Relaxed structures: InGa2P2As

In InGa2P2As, every P atom was replaced by N or Sb. Each began in the structure of InGa2P2As, and the atoms and the lattice relaxed within its symmetry.

InGa2Sb2As (I-4m2), relaxed in PBE (VASP):
{"group": "I-4m2", "cell": {"a": 4.387, "c": 18.655}, "sites": [["As", "2c", 0, 0.5, 0.25], ["Ga", "4e", 0, 0, 0.1774], ["In", "2b", 0, 0, 0.5], ["Sb", "4f", 0, 0.5, 0.5948]]}
